Relaxed structures from a DFT study of S on O's site in LiTaO3 (R3c)

They can include metastable forms and reference structures, such as a clean host or a free molecule. Learned potentials proposed many of the starting structures, and made any amorphous part.

A periodic cell (Li16O47STa16), relaxed in r2SCAN:
80
Lattice="5.1374 -8.8982 0 -5.1374 -8.8982 0 -5.1374 -2.9661 -9.201" pbc="T T T"
Li -2.584 -16.313 -9.155
Li -5.126 -11.864 -9.17
Li -2.55 -7.43 -9.129
Ta -5.137 -14.83 -8.483
Ta -7.688 -10.387 -8.495
Ta -2.535 -10.409 -8.468
Ta -5.14 -6.009 -8.516
O -1.521 -11.802 -7.649
O -1.922 -8.821 -7.561
O -4.387 -4.47 -7.611
O -4.176 -19.547 -7.548
O -4.125 -16.171 -7.531
O -6.771 -15.05 -7.513
O -1.639 -15.046 -7.526
O -4.485 -13.309 -7.525
O -6.674 -11.717 -7.54
O -4.178 -10.598 -7.496
O -7.055 -8.863 -7.507
O -4.13 -7.269 -7.521
Li -5.071 -17.839 -6.995
Li -7.621 -13.391 -6.876
Li -2.574 -13.365 -6.886
Li -5.106 -8.898 -6.845
Ta 0.094 -12.083 -6.292
Ta -2.587 -16.322 -6.179
Ta -5.152 -11.867 -6.196
Ta -2.532 -7.428 -6.147
O -0.985 -13.294 -5.266
S -0.99 -10.31 -5.299
O -3.576 -17.621 -5.191
O -3.222 -14.79 -5.224
O -6.156 -13.19 -5.232
O -3.525 -12.138 -5.22
O -5.759 -10.336 -5.206
O -3.612 -8.697 -5.209
O -6.075 -7.612 -5.205
O -3.22 -5.871 -5.235
O -3.471 -3.181 -5.236
O -0.932 -7.491 -5.125
Li -5.116 -14.762 -4.559
Li 2.53 -10.393 -4.571
Li -5.115 -5.959 -4.553
Li -3.016 -10.462 -4.45
Ta -2.556 -13.361 -3.889
Ta -5.18 -8.846 -3.872
Ta -2.554 -4.466 -3.875
Ta 0.028 -8.812 -3.782
O -1.656 -17.976 -2.896
O -1.552 -14.669 -2.913
O -4.203 -13.531 -2.914
O 0.923 -13.537 -2.923
O -1.952 -11.817 -2.92
O -4.131 -10.179 -2.922
O 1.01 -10.189 -2.898
O -4.48 -7.342 -2.922
O 0.74 -7.274 -2.9
O -1.553 -5.761 -2.905
O -1.933 -2.903 -2.94
O -1.578 -9.021 -2.772
Li -5.13 -11.832 -2.289
Li -0.001 -11.831 -2.324
Li -2.568 -7.39 -2.236
Li 2.61 -7.39 -2.203
Ta 0.01 -14.811 -1.581
Ta -2.562 -10.384 -1.568
Ta 2.576 -10.39 -1.566
Ta 0.039 -5.926 -1.57
O -0.996 -16.139 -0.634
O -0.639 -13.294 -0.621
O -3.569 -11.73 -0.648
O 1.573 -11.709 -0.613
O -0.921 -10.599 -0.601
O -3.216 -8.852 -0.62
O 1.923 -8.84 -0.628
O -0.976 -7.245 -0.618
O -3.48 -6.133 -0.612
O 1.657 -6.133 -0.592
O -0.668 -4.395 -0.635
O -0.911 -1.701 -0.641
Li -5.14 -8.903 -0.023

A periodic cell (Li16O47STa16, charge +2), relaxed in r2SCAN:
80
Lattice="5.1374 -8.8982 0 -5.1374 -8.8982 0 -5.1374 -2.9661 -9.201" pbc="T T T"
Li -2.601 -16.301 -9.15
Li -5.209 -11.903 -9.153
Ta -2.591 -10.597 -8.569
Ta -5.121 -14.825 -8.494
Ta -7.672 -10.363 -8.495
Ta -5.119 -6.036 -8.529
O -1.5 -11.893 -7.717
O -4.048 -16.123 -7.575
O -6.673 -11.707 -7.55
O -4.322 -4.503 -7.598
O -4.178 -19.543 -7.533
O -6.754 -15.204 -7.517
O -1.579 -15.033 -7.487
O -4.529 -13.306 -7.516
O -4.15 -10.599 -7.457
O -7.046 -8.862 -7.486
O -4.052 -7.318 -7.547
Li -4.831 -17.765 -7.027
O -1.628 -9.266 -6.985
Li -7.536 -13.402 -6.94
Li -2.596 -13.377 -6.862
Li -5.093 -8.916 -6.841
Ta 0.141 -12.118 -6.376
Ta -2.551 -16.288 -6.174
Ta -5.182 -11.845 -6.173
Ta -2.595 -7.351 -6.08
S -1.236 -10.182 -5.616
O -3.648 -17.596 -5.27
O -6.215 -13.193 -5.259
O -3.199 -14.765 -5.216
O -0.99 -13.162 -5.246
O -3.58 -12.144 -5.184
O -5.795 -10.32 -5.194
O -3.635 -8.686 -5.181
O -6.077 -7.587 -5.172
O -3.274 -5.857 -5.186
O -3.528 -3.148 -5.197
O -0.966 -7.461 -5.072
Li -5.117 -14.709 -4.574
Li 2.488 -10.345 -4.638
Li -0.04 -14.806 -4.482
Li -3.056 -10.488 -4.376
Ta -2.56 -13.333 -3.88
Ta -5.194 -8.838 -3.851
Ta -2.549 -4.445 -3.851
Ta 0.018 -8.75 -3.82
O -1.939 -11.742 -2.992
O 0.982 -10.201 -3.002
O -1.687 -17.951 -2.872
O -1.53 -14.636 -2.922
O -4.173 -13.548 -2.86
O 0.94 -13.531 -2.894
O -4.166 -10.171 -2.895
O -4.5 -7.344 -2.88
O 0.755 -7.31 -2.859
O -1.528 -5.729 -2.887
O -1.893 -2.895 -2.935
O -1.589 -9.046 -2.831
Li -2.486 -16.244 -2.287
Li -5.09 -11.834 -2.285
Li -0.019 -11.828 -2.313
Li -2.565 -7.383 -2.248
Ta 0.021 -14.791 -1.568
Ta 2.581 -10.437 -1.637
Ta -2.566 -10.348 -1.577
Ta 0.059 -5.931 -1.537
O -3.589 -11.715 -0.677
O 1.532 -11.702 -0.661
O -1.029 -16.093 -0.583
O -0.664 -13.286 -0.623
O -0.957 -10.602 -0.58
O 1.867 -8.889 -0.611
O -3.215 -8.824 -0.632
O -0.974 -7.254 -0.616
O -3.484 -6.116 -0.585
O -0.668 -4.423 -0.594
O -0.95 -1.739 -0.631
O 1.676 -6.119 -0.492
Li -2.558 -13.258 -0.07
Li -5.144 -8.899 -0.112

A periodic cell (Li16O47STa16, charge +4), relaxed in r2SCAN:
80
Lattice="5.1374 -8.8982 0 -5.1374 -8.8982 0 -5.1374 -2.9661 -9.201" pbc="T T T"
Li -2.632 -16.306 -9.123
Li -5.247 -11.937 -9.118
Ta -2.79 -10.397 -8.818
Ta -5.104 -14.841 -8.488
Ta -7.657 -10.353 -8.503
Ta -5.151 -6.023 -8.507
O -4.196 -19.521 -7.513
O -4.049 -16.128 -7.543
O -6.744 -15.216 -7.496
O -4.538 -13.309 -7.505
O -6.696 -11.705 -7.535
O -4.19 -10.582 -7.516
O -7.045 -8.852 -7.483
O -4.076 -7.296 -7.528
O -4.329 -4.493 -7.522
O -1.588 -15.02 -7.447
O -1.682 -11.644 -7.354
O -1.724 -9.215 -7.225
Li -4.892 -17.736 -7.002
Li -7.46 -13.444 -7
Li -2.654 -13.417 -6.812
Li -5.11 -8.912 -6.827
Ta 0.308 -12.064 -6.306
Ta -2.547 -16.315 -6.169
Ta -5.173 -11.834 -6.177
S -1.656 -10.474 -6.221
Ta -2.618 -7.351 -6.091
O -3.669 -17.648 -5.25
O -3.172 -14.771 -5.211
O -6.188 -13.201 -5.243
O -0.949 -13.006 -5.205
O -3.576 -12.125 -5.169
O -5.79 -10.317 -5.201
O -3.62 -8.704 -5.186
O -6.087 -7.6 -5.15
O -3.248 -5.856 -5.179
O -0.958 -7.707 -5.148
O -3.409 -3.092 -5.13
Li -5.105 -14.753 -4.737
Li -2.569 -19.183 -4.586
Li -0.037 -14.804 -4.479
Li -2.938 -10.432 -4.296
Ta -2.56 -13.322 -3.879
Ta -5.169 -8.865 -3.856
Ta 0.092 -8.744 -3.755
Ta -2.533 -4.437 -3.85
O 1.008 -10.235 -2.972
O -1.597 -9.147 -2.954
O -1.679 -18.009 -2.887
O -1.508 -14.619 -2.947
O -4.2 -13.557 -2.882
O 0.969 -13.548 -2.885
O -1.959 -11.766 -2.939
O -4.155 -10.175 -2.878
O -4.515 -7.361 -2.867
O -1.547 -5.815 -2.924
O -1.844 -2.95 -2.853
O 0.771 -7.333 -2.807
Li -2.425 -16.257 -2.552
Li -5.034 -11.823 -2.316
Li -0.015 -11.845 -2.316
Li -2.605 -7.473 -2.306
Ta 0.021 -14.795 -1.563
Ta 2.606 -10.471 -1.621
Ta -2.555 -10.367 -1.564
Ta -0.083 -5.858 -1.615
O -3.168 -8.8 -0.655
O -1.068 -16.14 -0.61
O -0.664 -13.301 -0.606
O -3.624 -11.679 -0.641
O 1.546 -11.712 -0.638
O -0.956 -10.614 -0.564
O 1.818 -8.89 -0.63
O -0.955 -7.233 -0.601
O -3.498 -6.12 -0.571
O 1.63 -5.987 -0.562
O -0.713 -4.384 -0.595
O -0.977 -1.645 -0.51
Li -5.089 -8.85 -0.301
Li -2.547 -13.175 -0.048

A periodic cell (Li16O47STa16, charge +1, atomic moments summing to 0.7 μB), relaxed in r2SCAN:
80
Lattice="5.1374 -8.8982 0 -5.1374 -8.8982 0 -5.1374 -2.9661 -9.201" pbc="T T T"
Li -2.604 -16.309 -9.159
Li -5.134 -11.873 -9.175
Li -2.544 -7.396 -9.143
Ta -5.136 -14.822 -8.496
Ta -7.695 -10.38 -8.492
Ta -2.537 -10.431 -8.463
Ta -5.137 -6.031 -8.54
O -1.496 -11.814 -7.648
O -4.328 -4.501 -7.626
O -4.198 -19.519 -7.505
O -4.094 -16.147 -7.548
O -6.761 -15.101 -7.517
O -1.607 -15.04 -7.51
O -4.502 -13.303 -7.534
O -6.696 -11.719 -7.536
O -4.177 -10.609 -7.488
O -7.055 -8.866 -7.494
O -4.096 -7.288 -7.547
O -1.855 -8.928 -7.435
Li -5.031 -17.774 -7.038
Li -7.571 -13.429 -6.881
Li -2.587 -13.358 -6.882
Li -5.106 -8.91 -6.842
Ta 0.149 -12.143 -6.37
Ta -2.58 -16.316 -6.184
Ta -5.174 -11.868 -6.2
Ta -2.557 -7.428 -6.145
O -0.969 -13.234 -5.268
O -3.612 -17.619 -5.218
O -3.207 -14.783 -5.217
O -6.175 -13.202 -5.245
O -3.549 -12.164 -5.228
S -1.084 -10.367 -5.241
O -5.759 -10.339 -5.199
O -3.634 -8.701 -5.214
O -6.079 -7.602 -5.197
O -3.213 -5.882 -5.222
O -3.489 -3.179 -5.223
O -0.932 -7.558 -5.127
Li -5.127 -14.755 -4.584
Li 2.52 -10.386 -4.579
Li 0.02 -14.839 -4.53
Li -3.149 -10.476 -4.483
Ta -2.567 -13.357 -3.889
Ta -5.2 -8.829 -3.863
Ta -2.544 -4.465 -3.86
Ta 0.054 -8.755 -3.76
O -1.926 -11.765 -2.988
O -1.676 -17.972 -2.896
O -1.541 -14.649 -2.921
O -4.184 -13.522 -2.884
O 0.936 -13.543 -2.913
O -4.141 -10.161 -2.917
O 0.998 -10.197 -2.932
O -4.484 -7.339 -2.912
O 0.78 -7.263 -2.869
O -1.525 -5.761 -2.905
O -1.921 -2.904 -2.937
O -1.553 -8.998 -2.764
Li -5.124 -11.818 -2.301
Li 0.004 -11.841 -2.31
Li -2.494 -16.274 -2.184
Li -2.568 -7.375 -2.245
Ta 0.008 -14.805 -1.576
Ta -2.563 -10.365 -1.585
Ta 2.57 -10.394 -1.576
Ta 0.048 -5.923 -1.542
O -3.573 -11.723 -0.679
O -1.011 -16.134 -0.638
O -0.652 -13.294 -0.621
O 1.56 -11.712 -0.633
O -0.933 -10.602 -0.603
O 1.924 -8.851 -0.618
O -3.218 -8.843 -0.617
O -0.977 -7.235 -0.598
O -3.49 -6.133 -0.594
O -0.681 -4.4 -0.626
O -0.921 -1.71 -0.633
O 1.661 -6.119 -0.545
Li -5.157 -8.896 -0.096

A periodic cell (Li16O47STa16, charge +3, atomic moments summing to 0.8 μB), relaxed in r2SCAN:
80
Lattice="5.1374 -8.8982 0 -5.1374 -8.8982 0 -5.1374 -2.9661 -9.201" pbc="T T T"
Li -2.622 -16.3 -9.14
Li -5.228 -11.923 -9.147
Ta -2.657 -10.558 -8.632
Ta -5.118 -14.826 -8.488
Ta -7.648 -10.359 -8.506
Ta -5.139 -6.038 -8.525
O -4.045 -16.121 -7.564
O -1.526 -11.825 -7.617
O -4.305 -4.513 -7.565
O -4.17 -19.546 -7.534
O -6.748 -15.2 -7.491
O -1.579 -15.03 -7.46
O -4.531 -13.306 -7.507
O -6.671 -11.706 -7.542
O -4.161 -10.588 -7.461
O -7.045 -8.86 -7.478
O -4.062 -7.306 -7.535
Li -4.833 -17.773 -7.109
O -1.658 -9.226 -7.079
Li -7.493 -13.413 -6.965
Li -2.603 -13.369 -6.842
Li -5.098 -8.912 -6.826
Ta 0.211 -12.1 -6.373
Ta -2.56 -16.297 -6.172
Ta -5.178 -11.839 -6.167
Ta -2.623 -7.333 -6.079
S -1.403 -10.239 -5.828
O -3.68 -17.629 -5.273
O -3.196 -14.771 -5.205
O -6.2 -13.196 -5.245
O -0.975 -13.086 -5.23
O -3.568 -12.131 -5.18
O -5.792 -10.322 -5.183
O -3.646 -8.677 -5.184
O -6.097 -7.593 -5.155
O -3.273 -5.847 -5.174
O -3.487 -3.128 -5.172
O -0.979 -7.577 -5.081
Li -2.623 -19.228 -4.638
Li -5.124 -14.727 -4.626
Li -0.044 -14.796 -4.475
Li -3.053 -10.468 -4.339
Ta -2.551 -13.328 -3.884
Ta -5.195 -8.838 -3.842
Ta 0.067 -8.74 -3.783
Ta -2.541 -4.441 -3.843
O -1.952 -11.749 -2.972
O 1.001 -10.218 -2.986
O -1.69 -17.963 -2.861
O -1.51 -14.624 -2.933
O -4.171 -13.562 -2.856
O 0.959 -13.532 -2.878
O -4.172 -10.165 -2.878
O -1.584 -9.101 -2.893
O -4.499 -7.344 -2.873
O -1.515 -5.755 -2.896
O -1.862 -2.915 -2.897
O 0.775 -7.336 -2.823
Li -2.447 -16.234 -2.336
Li -5.062 -11.829 -2.294
Li -0.017 -11.835 -2.317
Li -2.563 -7.418 -2.285
Ta 0.023 -14.794 -1.557
Ta 2.596 -10.461 -1.635
Ta -2.566 -10.359 -1.576
Ta 0.029 -5.898 -1.55
O -3.607 -11.708 -0.665
O -1.043 -16.112 -0.601
O -0.664 -13.298 -0.601
O 1.538 -11.703 -0.649
O -0.96 -10.611 -0.572
O 1.843 -8.904 -0.604
O -3.188 -8.817 -0.642
O -0.963 -7.254 -0.617
O -3.487 -6.116 -0.568
O -0.688 -4.416 -0.585
O -0.956 -1.703 -0.573
O 1.666 -6.1 -0.496
Li -5.116 -8.865 -0.169
Li -2.557 -13.247 -0.066

A periodic cell (Li16O47STa16, charge +4), relaxed in r2SCAN:
80
Lattice="5.1374 -8.8982 0 -5.1374 -8.8982 0 -5.1374 -2.9661 -9.201" pbc="T T T"
Li -5.144 -11.867 -9.197
Li -2.531 -7.426 -9.095
Ta -5.123 -14.799 -8.471
Ta -7.704 -10.319 -8.459
Ta -2.606 -10.347 -8.548
Ta -5.193 -6.045 -8.526
O -4.087 -16.126 -7.526
O -6.739 -15.066 -7.454
O -4.513 -13.262 -7.528
O -6.738 -11.688 -7.512
O -1.971 -8.862 -7.455
O -7.008 -8.816 -7.503
O -4.134 -7.226 -7.481
O -4.376 -4.465 -7.519
O -4.205 -19.431 -7.42
O -1.627 -14.946 -7.424
O -1.543 -11.547 -7.369
O -4.186 -10.568 -7.437
Li -5.162 -17.716 -7.24
Li -2.609 -13.22 -6.993
Li -7.592 -13.415 -6.841
Li -5.104 -8.877 -6.823
Ta 0.131 -12.066 -6.381
Ta -2.489 -16.296 -6.245
Ta -5.234 -11.873 -6.197
Ta -2.564 -7.394 -6.154
Li -3.017 -10.358 -5.877
O -3.488 -17.695 -5.225
O -3.288 -14.838 -5.167
O -6.197 -13.19 -5.22
O -1.024 -13.078 -5.217
O -3.557 -12.123 -5.23
O -5.75 -10.341 -5.159
O -3.648 -8.683 -5.238
O -0.914 -7.794 -5.152
O -6.094 -7.598 -5.16
O -3.193 -5.867 -5.182
O -3.536 -3.118 -5.159
Li -7.625 -10.426 -4.554
Li -0.132 -5.907 -4.633
Li 0.016 -14.829 -4.526
S -1.62 -10.384 -4.095
Ta -2.658 -13.458 -4.021
Ta 0.33 -8.754 -3.883
Ta -2.595 -4.413 -3.859
Ta -5.114 -8.882 -3.839
O -1.749 -11.621 -3.073
O -1.626 -9.186 -2.995
O -1.622 -17.981 -2.864
O -1.553 -14.576 -2.927
O -4.171 -13.489 -2.851
O 0.935 -13.524 -2.866
O 1.034 -10.185 -2.867
O -4.495 -7.334 -2.895
O -1.521 -5.743 -2.925
O -1.911 -2.893 -2.896
O -4.109 -10.179 -2.809
O 0.762 -7.293 -2.844
Li -5.124 -11.819 -2.614
Li -2.615 -7.268 -2.262
Li -2.449 -16.258 -2.249
Li 0.116 -11.823 -2.161
Ta -0.021 -14.772 -1.587
Ta -0.025 -5.89 -1.563
Ta 2.62 -10.378 -1.55
Ta -2.689 -10.371 -1.392
O -1.045 -16.104 -0.628
O -0.65 -13.268 -0.593
O -3.558 -11.778 -0.562
O 1.562 -11.679 -0.609
O -0.964 -10.572 -0.6
O 1.94 -8.853 -0.557
O -1.038 -7.248 -0.64
O -3.523 -6.147 -0.576
O 1.603 -6.084 -0.553
O -0.74 -4.414 -0.552
O -3.268 -8.836 -0.535
O -0.902 -1.657 -0.524
Li -0.058 -17.715 -0.201
Li 2.45 -13.339 -0.053

A periodic cell (Li16O47STa16, charge +4), relaxed in r2SCAN:
80
Lattice="5.1374 -8.8982 0 -5.1374 -8.8982 0 -5.1374 -2.9661 -9.201" pbc="T T T"
Li -7.652 -16.258 -9.185
Li -2.687 -16.323 -9.176
Li -5.134 -11.887 -9.176
Ta -5.174 -6.072 -8.555
Ta -7.679 -10.376 -8.472
Ta -2.626 -10.335 -8.505
Ta -5.142 -14.806 -8.446
O -4.077 -16.109 -7.546
O -6.797 -15.099 -7.526
O -1.607 -14.984 -7.475
O -4.545 -13.294 -7.468
O -1.621 -11.756 -7.515
O -6.747 -11.712 -7.485
O -4.242 -10.6 -7.521
O -7.062 -8.847 -7.488
O -4.156 -7.311 -7.514
O -4.331 -4.518 -7.523
O -4.239 -19.48 -7.42
O -1.915 -8.921 -7.426
Li -5.087 -17.713 -7.2
Li -7.523 -13.435 -6.906
Li -2.693 -13.374 -6.829
Li -5.169 -8.937 -6.829
Ta -0.024 -12.078 -6.599
Ta -2.543 -16.299 -6.193
Ta -5.159 -11.809 -6.172
Ta -2.662 -7.405 -6.198
O -3.657 -17.6 -5.256
O -3.197 -14.749 -5.239
O -6.262 -13.108 -5.216
O -0.968 -13.022 -5.182
O -3.552 -12.078 -5.179
O -5.78 -10.276 -5.226
O -3.568 -8.727 -5.175
O -6.073 -7.591 -5.176
O -0.938 -7.521 -5.22
O -3.227 -5.835 -5.231
O 1.417 -11.834 -4.982
Li -5.112 -14.629 -4.781
Li -2.472 -19.095 -4.611
Li -0.008 -14.785 -4.511
Li -2.807 -10.399 -4.402
S 0.24 -11.252 -4.001
Ta -2.598 -13.373 -3.869
Ta -5.152 -8.859 -3.867
Ta -0.024 -8.566 -3.932
Ta -2.507 -4.55 -3.788
O 1.058 -10.148 -3.096
O -1.57 -9.168 -2.995
O -1.656 -18.036 -2.894
O -1.548 -14.652 -2.918
O -4.255 -13.58 -2.905
O 0.973 -13.639 -2.855
O -2.041 -11.83 -2.877
O -4.14 -10.174 -2.886
O -1.542 -5.87 -2.89
O -1.95 -2.958 -2.866
O -4.496 -7.392 -2.846
O 0.754 -7.335 -2.82
Li -5.104 -11.837 -2.43
Li -2.473 -16.334 -2.254
Li -2.595 -7.474 -2.216
Li -0.108 -12.108 -1.93
Ta -2.565 -10.402 -1.558
Ta -0.007 -14.851 -1.548
Ta 2.631 -10.404 -1.517
Ta 0.014 -5.92 -1.538
O 1.511 -11.689 -0.657
O -1.049 -16.173 -0.611
O -0.645 -13.325 -0.575
O -3.599 -11.709 -0.609
O -0.919 -10.612 -0.616
Li -5.106 -8.869 -0.596
O 1.912 -8.863 -0.629
O -3.178 -8.826 -0.636
O -0.994 -7.244 -0.578
O -0.734 -4.417 -0.6
O -0.909 -1.674 -0.552
O -3.53 -6.159 -0.533
O 1.642 -6.081 -0.546

A periodic cell (Li16O47STa16, charge +2), relaxed in r2SCAN:
80
Lattice="5.1374 -8.8982 0 -5.1374 -8.8982 0 -5.1374 -2.9661 -9.201" pbc="T T T"
Li -2.602 -16.28 -9.158
Ta -2.608 -10.584 -8.576
Ta -5.123 -14.799 -8.503
Ta -7.659 -10.363 -8.514
Ta -5.135 -6.03 -8.538
Li -5.009 -17.824 -7.828
O -1.519 -11.877 -7.712
O -4.18 -19.549 -7.573
O -4.068 -16.127 -7.58
O -6.67 -11.707 -7.56
O -4.045 -7.289 -7.56
O -4.339 -4.48 -7.606
O -6.755 -15.162 -7.512
O -1.584 -15.035 -7.5
O -4.516 -13.29 -7.52
O -4.159 -10.572 -7.46
O -7.044 -8.861 -7.493
Li -7.558 -13.387 -6.958
O -1.61 -9.22 -7.01
Li -2.583 -13.387 -6.868
Li -5.089 -8.873 -6.858
Ta 0.13 -12.083 -6.379
Ta -2.597 -16.316 -6.19
Ta -5.177 -11.827 -6.187
Ta -2.583 -7.327 -6.085
S -1.189 -10.124 -5.654
O -6.211 -13.172 -5.257
O -0.993 -13.15 -5.26
O -3.595 -17.591 -5.192
O -3.196 -14.758 -5.236
O -3.574 -12.123 -5.195
O -5.796 -10.314 -5.195
O -3.635 -8.659 -5.201
O -6.086 -7.585 -5.195
O -3.286 -5.833 -5.199
O -3.533 -3.129 -5.206
O -0.981 -7.421 -5.047
Li 2.494 -10.346 -4.651
Li -0.06 -14.799 -4.565
Li -5.11 -14.693 -4.59
Li -3.038 -10.454 -4.432
Ta -2.566 -13.32 -3.904
Ta -5.2 -8.823 -3.878
Ta -2.555 -4.435 -3.869
Ta 0.027 -8.736 -3.839
O -1.931 -11.749 -2.995
O 0.981 -10.184 -2.985
O -1.673 -17.934 -2.865
O -1.543 -14.633 -2.933
O -4.183 -13.533 -2.883
O 0.93 -13.501 -2.893
O -4.154 -10.158 -2.928
O -4.494 -7.333 -2.887
O 0.741 -7.286 -2.867
O -1.552 -5.709 -2.883
O -1.898 -2.881 -2.948
O -1.58 -9.047 -2.846
Li -2.513 -16.24 -2.316
Li -5.083 -11.818 -2.293
Li -0.019 -11.793 -2.323
Li -2.553 -7.384 -2.291
Ta 2.586 -10.433 -1.656
Ta 0.011 -14.776 -1.617
Ta -2.576 -10.343 -1.611
Ta 0.06 -5.911 -1.555
O -3.602 -11.699 -0.695
O 1.536 -11.686 -0.662
O -3.2 -8.817 -0.653
O -0.661 -13.311 -0.578
O -0.958 -10.61 -0.599
O 1.86 -8.869 -0.63
O -0.98 -7.238 -0.632
O -0.673 -4.407 -0.61
O -0.953 -1.718 -0.635
O -1.013 -16.054 -0.541
O -3.529 -6.098 -0.549
O 1.668 -6.104 -0.508
Li -2.57 -13.236 -0.06
Li -5.129 -8.89 -0.123
Li -0.084 -8.929 -0.009

A periodic cell (Li16O47STa16, charge +1, atomic moments summing to 0.7 μB), relaxed in r2SCAN:
80
Lattice="5.1374 -8.8982 0 -5.1374 -8.8982 0 -5.1374 -2.9661 -9.201" pbc="T T T"
Li -5.148 -11.875 -9.167
Li -2.566 -7.387 -9.154
Li -2.616 -16.305 -9.148
Ta -5.144 -14.81 -8.487
Ta -7.686 -10.387 -8.492
Ta -2.566 -10.445 -8.466
Ta -5.158 -6.045 -8.533
O -1.517 -11.819 -7.646
O -4.342 -4.501 -7.617
O -4.204 -19.543 -7.531
Li -5.086 -17.81 -7.456
O -4.108 -16.145 -7.539
O -6.769 -15.096 -7.504
O -1.619 -15.043 -7.504
O -4.506 -13.3 -7.517
O -6.699 -11.724 -7.529
O -4.2 -10.606 -7.485
O -7.071 -8.87 -7.485
O -4.11 -7.284 -7.535
O -1.882 -8.927 -7.441
Li -7.581 -13.424 -6.873
Li -2.582 -13.374 -6.881
Li -5.117 -8.897 -6.833
Ta 0.134 -12.134 -6.364
Ta -2.607 -16.33 -6.171
Ta -5.179 -11.859 -6.182
Ta -2.552 -7.43 -6.134
O -0.986 -13.224 -5.265
S -1.058 -10.333 -5.297
O -3.586 -17.612 -5.161
O -3.217 -14.777 -5.219
O -6.182 -13.196 -5.231
O -3.559 -12.141 -5.205
O -5.784 -10.333 -5.195
O -3.638 -8.697 -5.203
O -6.087 -7.602 -5.196
O -3.23 -5.877 -5.221
O -3.502 -3.178 -5.223
O -0.953 -7.528 -5.09
Li -5.136 -14.751 -4.573
Li 2.498 -10.39 -4.577
Li -0.001 -14.842 -4.543
Li -3.089 -10.462 -4.446
Ta -2.578 -13.353 -3.888
Ta -5.206 -8.834 -3.866
Ta -2.562 -4.466 -3.861
Ta 0.043 -8.761 -3.764
O -1.94 -11.773 -2.972
O -1.677 -17.969 -2.88
O -1.555 -14.649 -2.916
O -4.202 -13.526 -2.887
O 0.919 -13.536 -2.906
O -4.154 -10.165 -2.908
O 0.984 -10.198 -2.92
O -4.494 -7.341 -2.904
O 0.758 -7.265 -2.86
O -1.551 -5.756 -2.892
O -1.94 -2.901 -2.932
O -1.573 -9.024 -2.776
Li -5.136 -11.816 -2.296
Li -0.008 -11.828 -2.313
Li -2.575 -7.398 -2.255
Li 2.626 -7.379 -2.194
Ta -0.004 -14.804 -1.584
Ta -2.579 -10.375 -1.581
Ta 2.564 -10.397 -1.578
Ta 0.037 -5.922 -1.549
O -3.586 -11.729 -0.668
O -1.017 -16.122 -0.617
O -0.658 -13.31 -0.588
O 1.548 -11.706 -0.623
O -0.945 -10.606 -0.594
O -3.22 -8.844 -0.62
O 1.907 -8.847 -0.618
O -0.99 -7.239 -0.6
O -3.519 -6.13 -0.566
O -0.696 -4.404 -0.622
O -0.933 -1.712 -0.628
O 1.645 -6.119 -0.546
Li -5.166 -8.893 -0.109
